Relaxed structures: CoFe

Films of CoFe with (010) faces were cut to different thicknesses. Each has the bulk's composition, and bare surfaces. Indices refer to the conventional cell of the ordered crystal (Cmmm). On the cubic axes of the simpler crystal in which Fe and Co aren't told apart, (010) is of the type {110}. The in-plane lattice was held at the bulk's, and all atoms relaxed.

The (010) surface of CoFe (Cmmm), 16.0 Å film, spin-polarized, relaxed in PBEsol (GPAW):
16
Lattice="2.7892 0 0 0 3.9565 0 0 0 26.992" pbc="T T F"
Fe 0 1.978 6.442
Co 1.395 0 6.602
Co 0 0 8.502
Fe 1.395 1.978 8.477
Co 1.395 0 10.504
Fe 0 1.978 10.488
Co 0 0 12.498
Fe 1.395 1.978 12.497
Co 1.395 0 14.494
Fe 0 1.978 14.495
Co 0 0 16.488
Fe 1.395 1.978 16.504
Co 1.395 0 18.49
Fe 0 1.978 18.515
Co 0 0 20.39
Fe 1.395 1.978 20.55
